Relaxed structures: SrLaAsSe

The As and Se atoms of SrLaAsSe were arranged in different patterns on the sites that they share. All patterns used one cell of 16 atoms with 8 of these sites, and the atoms and the lattice relaxed.

SrLaAsSe (R3m), relaxed in HSE06 (VASP):
{"group": "R3m", "cell": {"a": 4.408, "c": 21.682}, "sites": [["As", "3a", 0, 0, 0.2468], ["La", "3a", 0, 0, 0.507], ["Se", "3a", 0, 0, 0.7552], ["Sr", "3a", 0, 0, 0.9999]]}

SrLaAsSe (R3m), relaxed in PBEsol (VASP):
{"group": "R3m", "cell": {"a": 4.367, "c": 21.384}, "sites": [["As", "3a", 0, 0, 0.2469], ["La", "3a", 0, 0, 0.5064], ["Se", "3a", 0, 0, 0.7552], ["Sr", "3a", 0, 0, 0.0003]]}

SrLaAsSe (P2/m), relaxed in HSE06 (VASP):
{"group": "P2/m", "cell": {"a": 7.61, "b": 4.412, "c": 7.631, "beta": 109.08}, "sites": [["As", "2m", 0.2475, 0, 0.733], ["La", "1f", 0, 0.5, 0.5], ["La", "1g", 0.5, 0, 0.5], ["Se", "2n", 0.2547, 0.5, 0.2597], ["Sr", "1a", 0, 0, 0], ["Sr", "1e", 0.5, 0.5, 0]]}

SrLaAsSe (P2/m), relaxed in PBEsol (VASP):
{"group": "P2/m", "cell": {"a": 7.537, "b": 4.366, "c": 7.541, "beta": 109.24}, "sites": [["As", "2m", 0.2666, 0, 0.7525], ["La", "1e", 0.5, 0.5, 0], ["La", "1g", 0.5, 0, 0.5], ["Se", "2n", 0.259, 0.5, 0.2543], ["Sr", "1a", 0, 0, 0], ["Sr", "1f", 0, 0.5, 0.5]]}

SrLaAsSe (P2/m), relaxed in r2SCAN (VASP):
{"group": "P2/m", "cell": {"a": 7.634, "b": 4.425, "c": 7.638, "beta": 109.14}, "sites": [["As", "2m", 0.2476, 0, 0.733], ["La", "1f", 0, 0.5, 0.5], ["La", "1g", 0.5, 0, 0.5], ["Se", "2n", 0.2542, 0.5, 0.2583], ["Sr", "1a", 0, 0, 0], ["Sr", "1e", 0.5, 0.5, 0]]}

SrLaAsSe (C2), relaxed in PBEsol (VASP):
{"group": "C2", "cell": {"a": 15.112, "b": 8.726, "c": 8.721, "beta": 125.18}, "sites": [["As", "4c", 0.0055, 0.7475, 0.7443], ["As", "4c", 0.245, 0.0014, 0.7568], ["La", "2b", 0, 0.5086, 0.5], ["La", "2b", 0, 0.9942, 0.5], ["La", "4c", 0.2465, 0.7502, 0.9963], ["Se", "4c", 0.0026, 0.2506, 0.747], ["Se", "4c", 0.2464, 0.5, 0.7522], ["Sr", "2a", 0, 0.5035, 0], ["Sr", "2a", 0, 0.9939, 0], ["Sr", "4c", 0.2476, 0.7503, 0.4978]]}

SrLaAsSe (C2), relaxed in r2SCAN (VASP):
{"group": "C2", "cell": {"a": 15.318, "b": 8.837, "c": 8.835, "beta": 125.21}, "sites": [["As", "4c", 0.0053, 0.2524, 0.2661], ["As", "4c", 0.245, 0.9991, 0.733], ["La", "2b", 0, 0.0066, 0.5], ["La", "2b", 0, 0.4896, 0.5], ["La", "4c", 0.2457, 0.2499, 0.4957], ["Se", "4c", 0.0025, 0.7492, 0.2581], ["Se", "4c", 0.2466, 0.5002, 0.7414], ["Sr", "2a", 0, 0.0066, 0], ["Sr", "2a", 0, 0.4961, 0], ["Sr", "4c", 0.2474, 0.2499, 0.9973]]}

SrLaAsSe (P21/m), relaxed in HSE06 (VASP):
{"group": "P2_1/m", "cell": {"a": 7.648, "b": 4.41, "c": 7.65, "beta": 109.42}, "sites": [["As", "2e", 0.4941, 0.25, 0.7338], ["La", "2e", 0.2632, 0.75, 0.5044], ["Se", "2e", 0.0025, 0.25, 0.2593], ["Sr", "2e", 0.2581, 0.25, 0.0027]]}

SrLaAsSe (P21/m), relaxed in PBEsol (VASP):
{"group": "P2_1/m", "cell": {"a": 7.557, "b": 4.37, "c": 7.567, "beta": 109.5}, "sites": [["As", "2e", 0.2665, 0.75, 0.5061], ["La", "2e", 0.4965, 0.25, 0.7392], ["Se", "2e", 0.2587, 0.25, 0.0024], ["Sr", "2e", 0.0026, 0.25, 0.2573]]}

SrLaAsSe (P21/m), relaxed in r2SCAN (VASP):
{"group": "P2_1/m", "cell": {"a": 7.658, "b": 4.422, "c": 7.667, "beta": 109.44}, "sites": [["As", "2e", 0.2661, 0.75, 0.5059], ["La", "2e", 0.4957, 0.25, 0.7372], ["Se", "2e", 0.2585, 0.25, 0.0022], ["Sr", "2e", 0.0027, 0.25, 0.258]]}
